Relaxed structures: WS2

The amount of Sb in WS2 was varied, by putting it in place of one S atom (site 1 of 2) in cells of 36, 21 and 12 atoms. In each cell the atoms and the lattice relaxed.

Sb substituting for S (site 1 of 2) in WS2 (R3m), 4.17% Sb, relaxed in PBE+D3(BJ):
36
Lattice="1.5841 6.414 6.0266 -6.3468 1.8351 -6.0266 -7.9423 0.914 6.0345" pbc="T T T"
W -6.336 1.835 -6.016
S -9.53 3.663 -1.562
S -6.356 3.673 -1.558
W -11.115 2.749 0.006
W -7.946 2.75 0.002
W -4.759 2.785 0.01
W -9.529 5.492 0.002
W -6.361 5.493 0.009
W -3.17 5.509 0.01
S -4.764 0.916 1.515
S -1.574 0.926 1.575
S -12.695 3.677 1.561
S -9.528 3.665 1.57
S -6.366 3.664 1.572
S -3.16 3.673 1.575
S -7.948 6.403 1.572
S -4.77 6.412 1.56
Sb -3.176 7.332 4.048
S -9.515 1.828 4.479
S -6.355 1.826 4.463
S -11.112 4.594 4.479
S -7.944 4.579 4.464
S -4.771 4.573 4.461
S -1.588 4.572 4.469
S -12.708 7.328 4.479
S -9.534 7.332 4.463
S -6.363 7.331 4.461
W -9.525 3.667 6.037
W -6.355 3.665 6.024
W -7.942 6.412 6.024
W -4.798 6.396 6.031
W -1.559 6.399 6.036
S -7.937 4.583 7.593
S -4.768 4.567 7.593
S -9.516 7.33 7.588
S -6.367 7.336 7.593

Sb substituting for S (site 1 of 2) in WS2 (R3m), 7.14% Sb, relaxed in PBE+D3(BJ):
{"group": "R3", "cell": {"a": 8.423, "c": 18.131}, "sites": [["S", "3a", 0, 0, 0.6068], ["S", "9b", 0.0466, 0.81, 0.1048], ["S", "9b", 0.0475, 0.8094, 0.2767], ["S", "9b", 0.1415, 0.4286, 0.6111], ["S", "9b", 0.1435, 0.4318, 0.4385], ["Sb", "3a", 0, 0, 0.4142], ["W", "3a", 0, 0, 0.859], ["W", "9b", 0.0501, 0.8073, 0.5239], ["W", "9b", 0.1432, 0.4294, 0.858]]}

Sb substituting for S (site 1 of 2) in WS2 (R3m), 12.5% Sb, relaxed in PBE+D3(BJ) (doubtful):
{"group": "R3m", "cell": {"a": 6.383, "c": 18.212}, "sites": [["S", "3a", 0, 0, 0.2526], ["S", "9b", 0.0026, 0.5013, 0.2535], ["S", "9b", 0.167, 0.3341, 0.4159], ["Sb", "3a", 0, 0, 0.0573], ["W", "3a", 0, 0, 0.5008], ["W", "9b", 0.002, 0.501, 0.5021]]}
